Relaxed structures: Mo2SSe2Te

The amount of Sb in Mo2SSe2Te was varied, by putting it in place of one Mo atom (next to 3 S and 3 Te) in cells of 24 and 12 atoms. In each cell the atoms and the lattice relaxed.

Sb substituting for Mo (next to 3 S and 3 Te) in Mo2SSe2Te (P3m1), 12.5% Sb, relaxed in PBE+D3(BJ) (GPAW):
{"group": "P3m1", "cell": {"a": 6.66, "c": 12.944}, "sites": [["Mo", "1b", "1/3", "2/3", 0.2427], ["Mo", "3d", 0.3337, 0.1669, 0.2418], ["Mo", "3d", 0.5004, 0.0008, 0.7651], ["S", "1b", "1/3", "2/3", 0.8742], ["S", "3d", 0.3747, 0.1873, 0.8922], ["Sb", "1a", 0, 0, 0.8014], ["Se", "1a", 0, 0, 0.1138], ["Se", "1a", 0, 0, 0.3692], ["Se", "3d", 0.0015, 0.5007, 0.1141], ["Se", "3d", 0.5, 0.0001, 0.37], ["Te", "1b", "1/3", "2/3", 0.6186], ["Te", "3d", 0.3444, 0.1722, 0.6101]]}

Sb substituting for Mo (next to 3 S and 3 Te) in Mo2SSe2Te (P3m1), 25% Sb, relaxed in PBE+D3(BJ) (GPAW):
12
Lattice="3.3158 0 0 -1.6579 2.8716 0 0 0 26.7723" pbc="T T T"
Se 1.658 0.957 1.222
Mo 0 1.914 2.881
Se 1.658 0.957 4.543
Te 0 1.914 7.806
Sb 1.658 0.957 10.65
S 0 1.914 12.382
Se 1.658 0.957 15.259
Mo 0 1.914 16.922
Se 1.658 0.957 18.581
Te 0 1.914 21.697
Mo 1.658 0.957 23.607
S 0 1.914 25.082
